Relaxed structures: NbPt6Ga

One point defect at a time was put into NbPt6Ga: Ga vacancy; Pt-on-Ga antisite; Pt vacancy (next to 4 Ga and 8 Pt). The perfect cell has 32 atoms. Its lattice was held, and the atoms relaxed.

NbPt6Ga (P4/mmm), relaxed in r2SCAN+SOC:
{"group": "P4/mmm", "cell": {"a": 3.949, "c": 7.857}, "sites": [["Ga", "1b", 0, 0, 0.5], ["Nb", "1a", 0, 0, 0], ["Pt", "1c", 0.5, 0.5, 0], ["Pt", "1d", 0.5, 0.5, 0.5], ["Pt", "4i", 0, 0.5, 0.2471]]}

A neutral Ga vacancy in NbPt6Ga (P4/mmm), 32-atom cell, relaxed in r2SCAN:
{"group": "I4/mmm", "cell": {"a": 7.901, "c": 15.723}, "sites": [["Ga", "2b", 0, 0, 0.5], ["Ga", "4c", 0, 0.5, 0], ["Nb", "4d", 0, 0.5, 0.25], ["Nb", "4e", 0, 0, 0.2463], ["Pt", "8f", 0.25, 0.25, 0.25], ["Pt", "8h", 0.2494, 0.2494, 0.5], ["Pt", "16n", 0, 0.2488, 0.1249], ["Pt", "16n", 0, 0.2497, 0.3732]]}

A neutral Ga vacancy in NbPt6Ga (P4/mmm), 32-atom cell, relaxed in PBEsol:
{"group": "I4/mmm", "cell": {"a": 7.858, "c": 15.658}, "sites": [["Ga", "2b", 0, 0, 0.5], ["Ga", "4c", 0, 0.5, 0], ["Nb", "4d", 0, 0.5, 0.25], ["Nb", "4e", 0, 0, 0.2467], ["Pt", "8f", 0.25, 0.25, 0.25], ["Pt", "8h", 0.25, 0.25, 0], ["Pt", "16n", 0, 0.2487, 0.125], ["Pt", "16n", 0, 0.2497, 0.3733]]}

A neutral Ga vacancy in NbPt6Ga (P4/mmm), 32-atom cell, relaxed in r2SCAN+SOC:
{"group": "I4/mmm", "cell": {"a": 7.897, "c": 15.713}, "sites": [["Ga", "2b", 0, 0, 0.5], ["Ga", "4c", 0, 0.5, 0], ["Nb", "4d", 0, 0.5, 0.25], ["Nb", "4e", 0, 0, 0.2464], ["Pt", "8f", 0.25, 0.25, 0.25], ["Pt", "8h", 0.2497, 0.2497, 0.5], ["Pt", "16n", 0, 0.2487, 0.1248], ["Pt", "16n", 0, 0.2498, 0.3735]]}

A neutral Pt-on-Ga antisite in NbPt6Ga (P4/mmm), 32-atom cell, relaxed in r2SCAN:
{"group": "I4/mmm", "cell": {"a": 7.901, "c": 15.723}, "sites": [["Ga", "2b", 0, 0, 0.5], ["Ga", "4c", 0, 0.5, 0], ["Nb", "4d", 0, 0.5, 0.25], ["Nb", "4e", 0, 0, 0.2488], ["Pt", "2a", 0, 0, 0], ["Pt", "8f", 0.25, 0.25, 0.25], ["Pt", "8h", 0.2485, 0.2485, 0.5], ["Pt", "16n", 0, 0.2484, 0.3736], ["Pt", "16n", 0, 0.2524, 0.1278]]}

A neutral Pt-on-Ga antisite in NbPt6Ga (P4/mmm), 32-atom cell, relaxed in PBEsol:
{"group": "I4/mmm", "cell": {"a": 7.858, "c": 15.658}, "sites": [["Ga", "2b", 0, 0, 0.5], ["Ga", "4c", 0, 0.5, 0], ["Nb", "4d", 0, 0.5, 0.25], ["Nb", "4e", 0, 0, 0.2489], ["Pt", "2a", 0, 0, 0], ["Pt", "8f", 0.25, 0.25, 0.25], ["Pt", "8h", 0.2489, 0.2489, 0.5], ["Pt", "16n", 0, 0.2486, 0.3736], ["Pt", "16n", 0, 0.252, 0.1276]]}

A neutral Pt-on-Ga antisite in NbPt6Ga (P4/mmm), 32-atom cell, relaxed in r2SCAN+SOC:
{"group": "I4/mmm", "cell": {"a": 7.897, "c": 15.713}, "sites": [["Ga", "2b", 0, 0, 0.5], ["Ga", "4c", 0, 0.5, 0], ["Nb", "4d", 0, 0.5, 0.25], ["Nb", "4e", 0, 0, 0.2489], ["Pt", "2a", 0, 0, 0], ["Pt", "8f", 0.25, 0.25, 0.25], ["Pt", "8h", 0.2486, 0.2486, 0.5], ["Pt", "16n", 0, 0.2486, 0.3738], ["Pt", "16n", 0, 0.2523, 0.1275]]}

A neutral Pt vacancy (next to 4 Ga and 8 Pt) in NbPt6Ga (P4/mmm), 32-atom cell, relaxed in r2SCAN:
{"group": "I4/mmm", "cell": {"a": 7.901, "c": 15.723}, "sites": [["Ga", "8h", 0.2397, 0.2397, 0.5], ["Nb", "8f", 0.25, 0.25, 0.25], ["Pt", "2a", 0, 0, 0], ["Pt", "4c", 0, 0.5, 0], ["Pt", "4d", 0, 0.5, 0.25], ["Pt", "4e", 0, 0, 0.2535], ["Pt", "16n", 0, 0.2491, 0.1268], ["Pt", "16n", 0, 0.2502, 0.376]]}

A neutral Pt vacancy (next to 4 Ga and 8 Pt) in NbPt6Ga (P4/mmm), 32-atom cell, relaxed in PBEsol:
{"group": "I4/mmm", "cell": {"a": 7.858, "c": 15.658}, "sites": [["Ga", "8h", 0.2398, 0.2398, 0.5], ["Nb", "8f", 0.25, 0.25, 0.25], ["Pt", "2a", 0, 0, 0], ["Pt", "4c", 0, 0.5, 0], ["Pt", "4d", 0, 0.5, 0.25], ["Pt", "4e", 0, 0, 0.2532], ["Pt", "16n", 0, 0.2493, 0.1267], ["Pt", "16n", 0, 0.2503, 0.3756]]}

A neutral Pt vacancy (next to 4 Ga and 8 Pt) in NbPt6Ga (P4/mmm), 32-atom cell, relaxed in r2SCAN+SOC:
{"group": "I4/mmm", "cell": {"a": 7.897, "c": 15.713}, "sites": [["Ga", "8h", 0.2397, 0.2397, 0.5], ["Nb", "8f", 0.25, 0.25, 0.25], ["Pt", "2a", 0, 0, 0], ["Pt", "4c", 0, 0.5, 0], ["Pt", "4d", 0, 0.5, 0.25], ["Pt", "4e", 0, 0, 0.2535], ["Pt", "16n", 0, 0.2492, 0.1266], ["Pt", "16n", 0, 0.2502, 0.3761]]}
